Relaxed structures: C

Sheets with different numbers of (0001) layers were taken from layered C, stacked as in the bulk. Each sheet stands free in vacuum, and its atoms and in-plane lattice relaxed.

A sheet of C (R-3m), 2 layers, relaxed in rev-vdW-DF2 (VASP):
4
Lattice="2.4654 0 0 -1.2327 2.1351 0 0 0 16.3067" pbc="T T F"
C 1.849 0.356 6.475
C -0.616 1.779 6.475
C 1.849 0.356 9.832
C 0.616 1.068 9.832

A sheet of C (R-3m), 2 layers, relaxed in LDA (GPAW):
4
Lattice="2.446 0 0 -1.223 2.1183 0 0 0 16.3067" pbc="T T F"
C 1.835 0.353 6.485
C -0.611 1.765 6.485
C 1.835 0.353 9.822
C 0.612 1.059 9.822

A sheet of C (R-3m), 2 layers, relaxed in r2SCAN+rVV10 (VASP):
4
Lattice="2.4574 0 0 -1.2287 2.1282 0 0 0 16.3067" pbc="T T F"
C 1.843 0.355 6.458
C -0.614 1.773 6.458
C 1.843 0.355 9.849
C 0.614 1.064 9.849

A sheet of C (R-3m), 3 layers, relaxed in rev-vdW-DF2 (VASP):
6
Lattice="2.4654 0 0 -1.2327 2.1351 0 0 0 19.6125" pbc="T T F"
C 1.849 0.356 6.461
C -0.616 1.779 6.461
C 1.849 0.356 9.806
C 0.616 1.068 9.807
C 0.616 1.068 13.151
C -0.616 1.779 13.152

A sheet of C (R-3m), 3 layers, relaxed in LDA (GPAW):
6
Lattice="2.4461 0 0 -1.223 2.1184 0 0 0 19.6125" pbc="T T F"
C 1.835 0.353 6.463
C -0.612 1.765 6.463
C 1.835 0.353 9.806
C 0.612 1.059 9.807
C 0.612 1.059 13.149
C -0.612 1.765 13.15

A sheet of C (R-3m), 3 layers, relaxed in r2SCAN+rVV10 (VASP):
6
Lattice="2.4574 0 0 -1.2287 2.1281 0 0 0 19.6125" pbc="T T F"
C 1.843 0.355 6.439
C -0.614 1.773 6.438
C 1.843 0.355 9.806
C 0.614 1.064 9.806
C 0.614 1.064 13.174
C -0.614 1.773 13.174

A sheet of C (R-3m), 4 layers, relaxed in rev-vdW-DF2 (VASP):
8
Lattice="2.4653 0 0 -1.2327 2.135 0 0 0 22.9183" pbc="T T F"
C 1.849 0.356 6.445
C -0.616 1.779 6.445
C 1.849 0.356 9.787
C 0.616 1.068 9.788
C 0.616 1.068 13.13
C -0.616 1.779 13.131
C 1.849 0.356 16.474
C -0.616 1.779 16.473

A sheet of C (R-3m), 4 layers, relaxed in LDA (GPAW):
8
Lattice="2.4461 0 0 -1.2231 2.1184 0 0 0 22.9183" pbc="T T F"
C 1.835 0.353 6.442
C -0.612 1.765 6.442
C 1.835 0.353 9.785
C 0.612 1.059 9.786
C 0.612 1.059 13.133
C -0.612 1.765 13.133
C 1.835 0.353 16.477
C -0.612 1.765 16.476

A sheet of C (R-3m), 4 layers, relaxed in r2SCAN+rVV10 (VASP):
8
Lattice="2.4575 0 0 -1.2287 2.1282 0 0 0 22.9183" pbc="T T F"
C 1.843 0.355 6.411
C -0.614 1.774 6.411
C 1.843 0.355 9.782
C 0.614 1.064 9.782
C 0.614 1.064 13.136
C -0.614 1.774 13.137
C 1.843 0.355 16.507
C -0.614 1.774 16.507
